Relaxed structures: YNi2

In YNi2, every Y atom was replaced by La or Hf. Each began in the structure of YNi2, and the atoms and the lattice relaxed within its symmetry.

YNi2 (Fd-3m), relaxed in PBEsol (VASP):
{"group": "Fd-3m", "origin": 2, "cell": {"a": 7.066}, "sites": [["Ni", "16c", 0, 0, 0], ["Y", "8b", 0.125, 0.125, 0.625]]}

LaNi2 (Fd-3m), relaxed in PBEsol (VASP):
{"group": "Fd-3m", "origin": 2, "cell": {"a": 7.232}, "sites": [["La", "8b", 0.125, 0.125, 0.625], ["Ni", "16c", 0, 0, 0]]}

LaNi2 (Fd-3m), relaxed in LDA (GPAW):
{"group": "Fd-3m", "origin": 2, "cell": {"a": 7.157}, "sites": [["La", "8b", 0.125, 0.125, 0.625], ["Ni", "16c", 0, 0, 0]]}

HfNi2 (Fd-3m), relaxed in PBEsol (VASP):
{"group": "Fd-3m", "origin": 2, "cell": {"a": 6.825}, "sites": [["Hf", "8b", 0.125, 0.125, 0.625], ["Ni", "16c", 0, 0, 0]]}

HfNi2 (Fd-3m), relaxed in LDA (GPAW):
{"group": "Fd-3m", "origin": 2, "cell": {"a": 6.761}, "sites": [["Hf", "8b", 0.125, 0.125, 0.625], ["Ni", "16c", 0, 0, 0]]}

HfNi2 (Fd-3m), held on the lattice of YNi2, spin-polarized, relaxed in PBEsol (VASP):
{"group": "Fd-3m", "origin": 2, "cell": {"a": 7.066}, "sites": [["Hf", "8b", 0.125, 0.125, 0.625], ["Ni", "16c", 0, 0, 0]]}

HfNi2 (Fd-3m), held on the lattice of YNi2, spin-polarized, relaxed in LDA (GPAW):
{"group": "Fd-3m", "origin": 2, "cell": {"a": 6.981}, "sites": [["Hf", "8b", 0.125, 0.125, 0.625], ["Ni", "16c", 0, 0, 0]]}
